Relaxed structures: WMo3Se3Te5

One point defect at a time was put into WMo3Se3Te5: Se vacancy (site 3 of 3); Mo-on-Te antisite (site 2 of 5); Te vacancy (site 5 of 5). The perfect cell has 24 atoms. Its lattice was held, and the atoms relaxed.

A neutral Se vacancy (site 3 of 3) in WMo3Se3Te5 (P1), 24-atom cell, relaxed in r2SCAN+rVV10:
23
Lattice="1.235 3.4507 -5.8495 -1.235 3.4507 5.8495 14.1358 -1.7253 -0.0796" pbc="T T T"
Mo 11.577 1.726 -4.654
Te 2.522 3.451 -3.547
Te 9.372 1.726 -3.069
Se 5.884 3.449 -2.843
Se 12.71 1.726 -2.401
W 10.969 -0.102 -1.852
W 10.969 3.553 -1.852
Mo 3.918 3.451 -1.22
Te 1.908 1.723 -0.635
Te 1.907 5.178 -0.636
Te 8.827 0.038 -0.187
Te 8.828 3.414 -0.187
Se 5.272 1.726 0.083
Se 5.274 5.174 0.085
Te 12.313 -0.004 0.557
Te 12.313 3.455 0.557
Mo 10.307 1.726 1.336
Mo 3.296 1.724 1.7
Mo 3.295 5.177 1.699
Te 1.294 3.45 2.305
Te 8.011 1.726 2.721
Se 4.651 3.452 3.005
Mo 2.689 3.45 4.632

A neutral Se vacancy (site 3 of 3) in WMo3Se3Te5 (P1), 24-atom cell, relaxed in rVV10 (doubtful: it relaxed to a cell whose proportions differ from the given one's by over 8%):
23
Lattice="1.254 3.5051 -5.9424 -1.254 3.5051 5.9424 14.1739 -1.7525 -0.1187" pbc="T T T"
Mo 11.627 1.752 -4.755
Te 2.512 3.506 -3.61
Te 9.388 1.753 -3.149
Se 5.93 3.503 -2.895
Se 12.781 1.752 -2.465
W 11.012 -0.123 -1.924
W 11.013 3.628 -1.924
Mo 3.932 3.506 -1.246
Te 1.887 1.75 -0.654
Te 1.886 5.261 -0.655
Te 8.837 0.035 -0.219
Te 8.837 3.469 -0.219
Se 5.31 1.754 0.077
Se 5.314 5.256 0.08
Te 12.37 -0.001 0.534
Te 12.37 3.506 0.534
Mo 10.329 1.752 1.349
Mo 3.3 1.752 1.719
Mo 3.299 5.259 1.718
Te 1.265 3.505 2.336
Te 7.976 1.752 2.728
Se 4.679 3.507 3.045
Mo 2.685 3.504 4.699

A neutral Mo-on-Te antisite (site 2 of 5) in WMo3Se3Te5 (P1), 24-atom cell, spin-polarized, relaxed in r2SCAN+rVV10:
24
Lattice="1.235 3.4507 -5.8495 -1.235 3.4507 5.8495 14.1358 -1.7253 -0.0796" pbc="T T T"
Mo 11.644 1.717 -4.766
Te 2.46 3.476 -3.458
Te 9.4 1.718 -3.232
Se 5.81 3.482 -2.73
Se 12.795 1.726 -2.507
W 11.034 -0.002 -1.897
W 11.023 3.451 -1.914
Mo 3.835 3.513 -1.083
Te 1.82 1.725 -0.554
Te 8.844 0 -0.29
Te 8.84 3.449 -0.301
Mo 1.805 5.188 -0.272
Se 5.185 1.726 0.157
Se 5.267 5.176 0.188
Te 12.423 3.45 0.411
Te 12.388 -0.001 0.46
Mo 10.411 1.732 1.084
Mo 3.286 5.177 1.748
Mo 3.226 1.724 1.772
Te 1.228 3.425 2.389
Te 8.164 1.731 2.614
Se 4.576 3.418 3.118
Se 11.562 1.722 3.342
Mo 2.602 3.389 4.766

A neutral Mo-on-Te antisite (site 2 of 5) in WMo3Se3Te5 (P1), 24-atom cell, spin-polarized, relaxed in rVV10 (doubtful: it relaxed to a cell whose proportions differ from the given one's by over 8%):
24
Lattice="1.254 3.5051 -5.9424 -1.254 3.5051 5.9424 14.1739 -1.7525 -0.1187" pbc="T T T"
Mo 11.653 1.745 -4.834
Te 2.458 3.519 -3.545
Te 9.377 1.746 -3.274
Se 5.88 3.53 -2.822
Se 12.835 1.756 -2.541
W 11.043 -0.004 -1.925
W 11.03 3.507 -1.935
Mo 3.869 3.588 -1.135
Te 1.812 1.754 -0.587
Mo 1.968 5.26 -0.456
Te 8.814 0.001 -0.291
Te 8.808 3.502 -0.299
Se 5.238 1.753 0.141
Se 5.354 5.259 0.162
Te 12.442 3.505 0.435
Te 12.413 -0.002 0.473
Mo 10.403 1.758 1.112
Mo 3.3 5.258 1.728
Mo 3.243 1.753 1.777
Te 1.204 3.493 2.397
Te 8.12 1.757 2.663
Se 4.625 3.481 3.121
Se 11.585 1.747 3.403
Mo 2.614 3.423 4.808

A neutral Te vacancy (site 5 of 5) in WMo3Se3Te5 (P1), 24-atom cell, relaxed in r2SCAN+rVV10:
23
Lattice="1.235 3.4507 -5.8495 -1.235 3.4507 5.8495 14.1358 -1.7253 -0.0796" pbc="T T T"
Mo 11.58 1.725 -4.629
Te 2.528 3.451 -3.563
Te 9.35 1.726 -3.092
Se 5.871 3.45 -2.915
Se 12.742 1.726 -2.373
W 10.978 0 -1.762
W 10.978 3.451 -1.761
Mo 3.921 3.451 -1.244
Te 1.904 1.734 -0.664
Te 1.904 5.167 -0.665
Te 8.783 -0.001 -0.163
Te 8.782 3.452 -0.163
Se 5.242 1.685 0.073
Se 5.242 5.216 0.073
Te 12.335 0.007 0.596
Te 12.335 3.444 0.596
Mo 10.335 1.725 1.223
Mo 3.286 1.79 1.709
Mo 3.286 5.111 1.709
Te 8.11 1.725 2.762
Se 4.671 3.451 2.985
Se 11.505 1.725 3.477
Mo 2.69 3.451 4.527

A neutral Te vacancy (site 5 of 5) in WMo3Se3Te5 (P1), 24-atom cell, relaxed in rVV10 (doubtful: it relaxed to a cell whose proportions differ from the given one's by over 8%):
23
Lattice="1.254 3.5051 -5.9424 -1.254 3.5051 5.9424 14.1739 -1.7525 -0.1187" pbc="T T T"
Mo 11.62 1.753 -4.733
Te 2.524 3.505 -3.627
Te 9.353 1.753 -3.173
Se 5.916 3.504 -2.967
Se 12.806 1.753 -2.441
W 11.01 0 -1.821
W 11.009 3.505 -1.821
Mo 3.939 3.505 -1.267
Te 1.886 1.76 -0.683
Te 1.885 5.249 -0.684
Te 8.778 -0.001 -0.197
Te 8.776 3.507 -0.197
Se 5.281 1.712 0.066
Se 5.281 5.298 0.066
Te 12.391 0.009 0.576
Te 12.39 3.497 0.576
Mo 10.355 1.753 1.212
Mo 3.294 1.822 1.727
Mo 3.293 5.187 1.726
Te 8.093 1.753 2.774
Se 4.702 3.505 3.027
Se 11.551 1.753 3.501
Mo 2.688 3.504 4.592
